Computed properties of Ir6Li6Zn2SnGe (Fmm2)

Ir6Li6Zn2SnGe was built from Pt3Cd3ZnSn (Pmm2; itself made from Ag3Sn by substitution) by replacing Cd by Li, then replacing 50% of the Sn by Ge in an ordered pattern, then replacing Pt by Ir.

How was it computed?
We optimised the atoms and lattice with plane-wave LDA in VASP, keeping the symmetry. For comparison we relaxed it with the machine-learned potential PET-OMat-S.

Computing times, on virtual CPUs of a shared server
Method | k-points | One run
LDA (VASP) | 5×5×5 | not given
MS2 (GPAW) | 5×5×5 | 27 min on 8 CPUs
PET-OMat-S | n/a | under 1 s on 1 CPU
One run is the wall time to compute the 16-atom cell from scratch, at fixed geometry with those k-points, plus any analysis of its bands, orbitals and charges, which differs between methods.

The density of states is a broadened average over interpolated bands, and can be 20% or more from the value at the Fermi level itself.

Where are the atoms?
data_Ir6Li6Zn2SnGe
_symmetry_space_group_name_H-M 'Fmm2'
_symmetry_Int_Tables_number 42
_cell_length_a 8.464
_cell_length_b 10.815
_cell_length_c 9.317
_cell_angle_alpha 90
_cell_angle_beta 90
_cell_angle_gamma 90
loop_
_atom_site_label
_atom_site_fract_x
_atom_site_fract_y
_atom_site_fract_z
Zn1 0.25 0.25 0.3355
Li1 0 0.2508 0.1518
Li2 0 0.3747 0.418
Li3 0 0.1147 0.4241
Ge1 0 0 0.6689
Sn1 0 0 0.1663
Ir1 0.2602 0 0.3369
Ir2 0.2575 0.1299 0.0831

What is known of its stability?
At 0 K, PET-OMat-S finds no imaginary vibration at the zone centre.

What does the calculation predict?
Property | LDA | PET-OMat-S
Formation energy (eV/atom) | −0.264 | −0.256
Volume per atom (Å³) | 13.33 | 14.04
Bulk modulus (GPa) | n/a | 133
Density of states within 0.4 eV of E_F (states/eV per atom) | 0.42 | n/a

It has no band gap in LDA, and the states at the Fermi level are mainly Ir d.